Relaxed structures: KLaAl8

Films of KLaAl8 with (010) faces were cut to different thicknesses. Each has the bulk's composition, and bare surfaces. Indices refer to the conventional cell of the ordered crystal (C2/m). On the tetragonal axes of the simpler crystal in which K and La aren't told apart, (010) is of the type {100}. The in-plane lattice was held at the bulk's, and all atoms relaxed.

The (010) surface of KLaAl8 (C2/m), 4.4 Å film, relaxed in PBE (GPAW):
20
Lattice="12.0947 -0.0015 0 -3.1595 8.2818 0 0 0 15.2139" pbc="T T F"
K 6.047 -0.001 5.822
Al 10.044 1.531 6.411
Al 0.42 2.538 6.444
Al 8.515 5.743 6.444
Al -1.109 6.749 6.411
Al 2.714 1.165 6.495
Al 6.221 7.116 6.495
Al 7.896 3.166 6.641
Al 1.039 5.115 6.641
La 4.468 4.14 6.797
La 0 0 8.417
Al 8.666 0.973 8.572
Al 0.269 7.307 8.572
Al 1.754 2.975 8.719
Al 7.182 5.305 8.719
Al 4.047 1.603 8.77
Al 6.518 2.607 8.802
Al 2.417 5.673 8.802
Al 4.888 6.678 8.77
K -1.58 4.141 9.392

The (010) surface of KLaAl8 (C2/m), 6.6 Å film, relaxed in PBE (GPAW):
30
Lattice="12.0947 -0.0015 0 -3.1595 8.2818 0 0 0 17.4278" pbc="T T F"
K 6.047 -0.001 5.897
Al 10.069 1.544 6.357
Al 0.455 2.52 6.367
Al 8.48 5.76 6.367
Al -1.133 6.736 6.357
Al 7.925 3.165 6.503
Al 1.01 5.115 6.503
Al 2.634 1.051 6.625
Al 6.301 7.229 6.625
La 4.468 4.14 6.758
La 0 0 8.714
Al 8.869 1.028 8.714
Al 4.157 1.567 8.714
Al 6.57 2.589 8.714
Al 1.793 2.97 8.714
K -1.58 4.141 8.714
Al 7.142 5.31 8.714
Al 2.365 5.691 8.714
Al 4.779 6.713 8.714
Al 0.066 7.252 8.714
La 4.468 4.14 10.669
Al 2.634 1.051 10.803
Al 6.301 7.229 10.803
Al 7.925 3.165 10.925
Al 1.01 5.115 10.925
Al 10.069 1.544 11.071
Al 0.455 2.52 11.061
Al 8.48 5.76 11.061
Al -1.133 6.736 11.071
K 6.047 -0.001 11.531

The (010) surface of KLaAl8 (C2/m), 8.9 Å film, relaxed in PBE (GPAW):
40
Lattice="12.0947 -0.0015 0 -3.1595 8.2818 0 0 0 19.6417" pbc="T T F"
K 6.047 -0.001 5.945
Al 10.01 1.545 6.314
Al -1.075 6.736 6.314
Al 0.415 2.509 6.366
Al 8.52 5.772 6.366
Al 7.893 3.192 6.513
Al 1.043 5.088 6.513
Al 2.588 1.055 6.579
Al 6.347 7.225 6.579
La 4.468 4.14 6.709
Al 8.76 1.013 8.65
Al 0.175 7.267 8.65
La 0 0 8.719
Al 4.068 1.611 8.691
Al 6.514 2.59 8.688
Al 1.784 3.04 8.675
K -1.58 4.141 8.68
Al 7.151 5.24 8.675
Al 2.421 5.69 8.688
Al 4.868 6.669 8.691
La 4.468 4.14 10.923
K 6.047 -0.001 10.962
Al 2.683 1.1 10.967
Al 10.049 1.548 10.954
Al 0.4 2.529 10.951
Al 7.802 3.125 10.992
Al 1.133 5.155 10.992
Al 8.535 5.752 10.951
Al -1.113 6.732 10.954
Al 6.252 7.18 10.967
La 0 0 12.932
Al 8.67 0.946 13.129
Al 1.88 3.085 13.063
Al 7.056 5.195 13.063
Al 0.266 7.334 13.129
Al 4.053 1.631 13.276
Al 6.552 2.594 13.328
Al 2.383 5.686 13.328
Al 4.882 6.649 13.276
K -1.58 4.141 13.697
